Relaxed structures: Pd2TeSeS2

Hydrostatic pressure was applied to Pd2TeSeS2. The atoms and the lattice relaxed at each pressure.

Pd2TeSeS2 (P21), at 2 GPa, relaxed in rVV10:
{"group": "P2_1", "cell": {"a": 6.053, "b": 5.964, "c": 6.972, "beta": 90.92}, "sites": [["Pd", "2a", 0.2433, 0.0165, 0.5032], ["Pd", "2a", 0.2669, 0.48, 0.0006], ["S", "2a", 0.1375, 0.4015, 0.417], ["S", "2a", 0.3668, 0.1025, 0.8954], ["Se", "2a", 0.3632, 0.6191, 0.5987], ["Te", "2a", 0.1367, 0.8804, 0.1142]]}

Pd2TeSeS2 (P21), at 4 GPa, relaxed in rVV10:
{"group": "P2_1", "cell": {"a": 6.222, "b": 6.144, "c": 6.272, "beta": 90.04}, "sites": [["Pd", "2a", 0.2459, 0.0144, 0.5156], ["Pd", "2a", 0.2681, 0.4877, 0.0088], ["S", "2a", 0.1487, 0.3951, 0.4013], ["S", "2a", 0.3619, 0.108, 0.8902], ["Se", "2a", 0.3599, 0.6125, 0.6084], ["Te", "2a", 0.1307, 0.8822, 0.1224]]}

Pd2TeSeS2 (P21), at 6 GPa, relaxed in rVV10:
{"group": "P2_1", "cell": {"a": 6.189, "b": 6.115, "c": 6.214, "beta": 90.17}, "sites": [["Pd", "2a", 0.2457, 0.9849, 0.4832], ["Pd", "2a", 0.2689, 0.5126, 0.9905], ["S", "2a", 0.1485, 0.6052, 0.5998], ["S", "2a", 0.362, 0.8919, 0.1096], ["Se", "2a", 0.3603, 0.3869, 0.3906], ["Te", "2a", 0.1293, 0.1186, 0.8761]]}

Pd2TeSeS2 (P21), at 8 GPa, relaxed in rVV10:
{"group": "P2_1", "cell": {"a": 6.156, "b": 6.087, "c": 6.167, "beta": 90.35}, "sites": [["Pd", "2a", 0.2455, 0.9841, 0.4822], ["Pd", "2a", 0.2697, 0.5129, 0.99], ["S", "2a", 0.1482, 0.6055, 0.6007], ["S", "2a", 0.362, 0.8918, 0.1093], ["Se", "2a", 0.3607, 0.3863, 0.3899], ["Te", "2a", 0.1281, 0.1193, 0.8748]]}
